KNaTaNbO6 (F-43m)

This crystal was derived from K2TaNbO6 (Fm-3m; itself made from KTaO3 by substitution) by replacing 50% of the K by Na in an ordered pattern.

We optimised the atoms and lattice with plane-wave PBEsol in VASP, keeping the symmetry. We then ran G0W0@PBE (VASP) and the hybrid HSE06@PBE (GPAW) on the result. For comparison we relaxed it with the machine-learned potential MACE-MPA-0.

Computing times, on virtual CPUs of a shared server
Method | k-points | One run
PBEsol (VASP) | 6×6×6 | not given
revTPSS (VASP) | 6×6×6 | not given
HSE06@PBE (GPAW) | 3×3×3 | 1.8 min on 2 CPUs
G0W0@PBE (VASP) | 3×3×3 | not given
MACE-MPA-0 | n/a | under 1 s on 1 CPU
One run is the wall time to compute the 10-atom cell from scratch, at fixed geometry with those k-points, plus any analysis of its bands, orbitals and charges, which differs between methods.

The G0W0@PBE gap is rough, as its k-mesh is coarse.

Band gap (eV): PBEsol gives 1.83, G0W0@PBE gives 3.02, HSE06@PBE gives 3.73
Formation energy (eV/atom): PBEsol gives −2.673, MACE-MPA-0 gives −2.688
Volume per atom (Å³): PBEsol gives 12.49, MACE-MPA-0 gives 12.99
Harmonic-mean electron mass (m_e): PBEsol gives 0.389
Mean electronic permittivity: PBEsol gives 5.84

In PBEsol the gap is direct; the valence edge is mainly O p; the conduction edge is mainly Nb d and Ta d.

At 0 K, PBEsol finds it unstable, with imaginary vibration at the zone centre (down to 98i cm⁻¹).

The crystal is cubic (F-43m). Its primitive cell in fractional coordinates:
a, b, c = 5.611, 5.611, 5.611 Å; α, β, γ = 60°, 60°, 60°
O 0.2498 0.7502 0.2498
O 0.2498 0.2498 0.7502
O 0.7502 0.2498 0.2498
O 0.7502 0.2498 0.7502
O 0.7502 0.7502 0.2498
O 0.2498 0.7502 0.7502
Na 0.25 0.25 0.25
K 0.75 0.75 0.75
Nb 0 0 0
Ta 0.5 0.5 0.5

Ta has 6 O at 1.99 Å; Nb has 6 O at 1.98 Å.